Relaxed structures: HfZrGe2O8

In HfZrGe2O8, every Ge atom was replaced by Si or Ti. Each began in the structure of HfZrGe2O8, and the atoms and the lattice relaxed within its symmetry.

HfZrTi2O8 (I-4), unstable to distortion according to a learned potential, relaxed in PBE (VASP):
{"group": "I-4", "cell": {"a": 4.984, "c": 10.533}, "sites": [["Hf", "2c", 0, 0.5, 0.25], ["O", "8g", 0.1839, 0.2684, 0.0863], ["O", "8g", 0.1871, 0.7677, 0.6649], ["Ti", "2a", 0, 0, 0], ["Ti", "2d", 0, 0.5, 0.75], ["Zr", "2b", 0, 0, 0.5]]}

HfZrSi2O8 (I-4), held on the lattice of HfZrGe2O8, relaxed in PBE (VASP):
{"group": "I-4", "cell": {"a": 4.901, "c": 10.644}, "sites": [["Hf", "2c", 0, 0.5, 0.25], ["O", "8g", 0.1554, 0.2604, 0.0764], ["O", "8g", 0.1587, 0.7603, 0.675], ["Si", "2a", 0, 0, 0], ["Si", "2d", 0, 0.5, 0.75], ["Zr", "2b", 0, 0, 0.5]]}
